Relaxed structures: CdHgSTe

In CdHgSTe, one S atom in 7 was replaced by P or As. All runs used one cell of 28 atoms, in which the atoms and the lattice relaxed.

P substituting for S in CdHgSTe (R3m), 1 in 7, relaxed in PBE:
{"group": "R3", "cell": {"a": 11.701, "c": 22.113}, "sites": [["Cd", "3a", 0, 0, 0.1379], ["Cd", "9b", 0.047, 0.8124, 0.7985], ["Cd", "9b", 0.1439, 0.4279, 0.1306], ["Hg", "3a", 0, 0, 0.6499], ["Hg", "9b", 0.0488, 0.8097, 0.3182], ["Hg", "9b", 0.1587, 0.4465, 0.652], ["P", "3a", 0, 0, 0.0237], ["S", "9b", 0.0482, 0.8111, 0.6837], ["S", "9b", 0.1425, 0.4282, 0.0162], ["Te", "3a", 0, 0, 0.519], ["Te", "9b", 0.0468, 0.8056, 0.1876], ["Te", "9b", 0.1404, 0.4255, 0.5197]]}

As substituting for S in CdHgSTe (R3m), 1 in 7, relaxed in PBE:
{"group": "R3", "cell": {"a": 11.745, "c": 22.154}, "sites": [["As", "3a", 0, 0, 0.5462], ["Cd", "3a", 0, 0, 0.4281], ["Cd", "9b", 0.0491, 0.2379, 0.1078], ["Cd", "9b", 0.1459, 0.7137, 0.4396], ["Hg", "3a", 0, 0, 0.9215], ["Hg", "9b", 0.0469, 0.2271, 0.5873], ["Hg", "9b", 0.1422, 0.7148, 0.9199], ["S", "9b", 0.0466, 0.2364, 0.2221], ["S", "9b", 0.1446, 0.7134, 0.5543], ["Te", "3a", 0, 0, 0.0525], ["Te", "9b", 0.0481, 0.2416, 0.7194], ["Te", "9b", 0.1371, 0.7142, 0.0502]]}
